Relaxed structures: PdNb2S6

Sheets with different numbers of layers were taken from layered PdNb2S6, stacked as in the bulk. Each sheet stands free in vacuum, and its atoms and in-plane lattice relaxed.

PdNb2S6 (C2/m), relaxed in optB88-vdW (CP2K):
{"group": "C2/m", "cell": {"a": 11.95, "b": 3.294, "c": 10.064, "beta": 115.73}, "sites": [["Nb", "4i", 0.1834, 0.5, 0.2918], ["Pd", "2a", 0, 0, 0], ["S", "4i", 0.0098, 0, 0.2407], ["S", "4i", 0.1588, 0.5, 0.5404], ["S", "4i", 0.2193, 0, 0.127]]}

A sheet of PdNb2S6 (C2/m), 1 layer, relaxed in r2SCAN+D3(BJ) (VASP):
9
Lattice="9.2228 -0.0137 0 -0.5762 3.2224 0 0 0 16.6488" pbc="T T F"
S 1.434 0.256 6.505
S 4.333 0.775 7.038
S 6.722 2.865 7.054
Nb 2.393 2.091 7.873
Pd 0 0 8.324
Nb 6.254 1.118 8.776
S 1.924 0.344 9.594
S 4.313 2.434 9.611
S 7.213 2.952 10.144

A sheet of PdNb2S6 (C2/m), 1 layer, relaxed in optB88-vdW (CP2K):
9
Lattice="9.308 -0.0066 0 -0.579 3.2382 0 0 0 16.6488" pbc="T T F"
S 1.45 0.259 6.471
S 4.374 0.782 7.021
S 6.783 2.884 7.025
Nb 2.408 2.101 7.873
Pd 0 0 8.324
Nb 6.321 1.13 8.776
S 1.946 0.348 9.624
S 4.355 2.45 9.628
S 7.279 2.972 10.178

A sheet of PdNb2S6 (C2/m), 2 layers, relaxed in r2SCAN+D3(BJ) (VASP):
18
Lattice="9.2341 -0.0108 0 -0.5759 3.2209 0 0 0 22.4895" pbc="T T F"
S 1.429 0.256 6.51
S 4.332 0.775 7.031
S 6.732 2.866 7.05
Nb 2.394 2.09 7.871
Pd 8.654 3.209 8.33
Nb 6.251 1.118 8.766
S 1.927 0.344 9.592
S 4.314 2.433 9.607
S 7.205 2.95 10.131
S 0.138 1.687 12.358
S 5.993 1.071 12.897
S 3.029 2.204 12.883
Nb 1.668 0.298 13.723
Pd 7.923 1.417 14.16
Nb 4.949 2.547 14.618
S 0.611 1.771 15.439
S 3.587 0.641 15.458
S 6.49 1.16 15.98

A sheet of PdNb2S6 (C2/m), 2 layers, relaxed in optB88-vdW (CP2K):
18
Lattice="9.329 -0.0037 0 -0.5793 3.2398 0 0 0 22.4895" pbc="T T F"
S 1.444 0.258 6.448
S 4.372 0.782 6.989
S 6.794 2.887 6.992
Nb 2.407 2.102 7.845
Pd 8.741 3.235 8.299
Nb 6.32 1.13 8.737
S 1.945 0.348 9.593
S 4.355 2.45 9.604
S 7.274 2.972 10.136
S 0.149 1.698 12.354
S 6.057 1.083 12.896
S 3.067 2.22 12.885
Nb 1.682 0.301 13.752
Pd 8.01 1.432 14.191
Nb 5.015 2.568 14.645
S 3.63 0.649 15.501
S 0.628 1.784 15.498
S 6.558 1.173 16.041
